Computed properties of ZrNbSi (Pnma)

The starting structure is a calculated one from the Open Quantum Materials Database.

Structure relaxed by r2SCAN in the program VASP. Relaxed separately: PBEsol (GPAW) and the machine-learned potential PET-OMAD-S.

Computing times, on virtual CPUs of a shared AMD EPYC server
Method | k-points | One run
r2SCAN (VASP) | 5×9×4 | not given
PBEsol (GPAW) | 5×9×4 | 3.2 min on 8 CPUs
MS-PBEl (VASP) | 5×9×4 | not given
PET-OMAD-S | n/a | under 1 s on 1 CPU
One run is the wall time to compute the 12-atom cell from scratch, at fixed geometry with those k-points, plus any analysis of its bands, orbitals and charges, which differs between methods.

The density of states is a broadened average over interpolated bands, and can be 20% or more from the value at the Fermi level itself.

Formation energy (eV/atom): r2SCAN gives −0.814, PBEsol gives −0.813, PET-OMAD-S gives −0.818
Volume per atom (Å³): r2SCAN gives 18.04, PBEsol gives 17.58, PET-OMAD-S gives 17.62
Bulk modulus (GPa): PET-OMAD-S gives 142
Density of states within 0.4 eV of E_F (states/eV per atom): r2SCAN gives 0.55, PBEsol gives 0.59

It has no band gap in r2SCAN, and the states at the Fermi level are mainly Nb d and Zr d.

At 0 K, PET-OMAD-S finds no imaginary vibration in a supercell of 48 atoms.

The crystal is orthorhombic (Pnma). Its primitive cell in POSCAR format:
ZrNbSi
1.0
7.0019 0 0
0 3.6399 0
0 0 8.4937
Si Zr Nb
4 4 4
Direct
0.7518 0.25 0.3603
0.2482 0.75 0.6397
0.7482 0.75 0.8603
0.2518 0.25 0.1397
0.5461 0.25 0.6666
0.4539 0.75 0.3334
0.9539 0.75 0.1666
0.0461 0.25 0.8334
0.6307 0.25 0.0586
0.3693 0.75 0.9414
0.8693 0.75 0.5586
0.1307 0.25 0.4414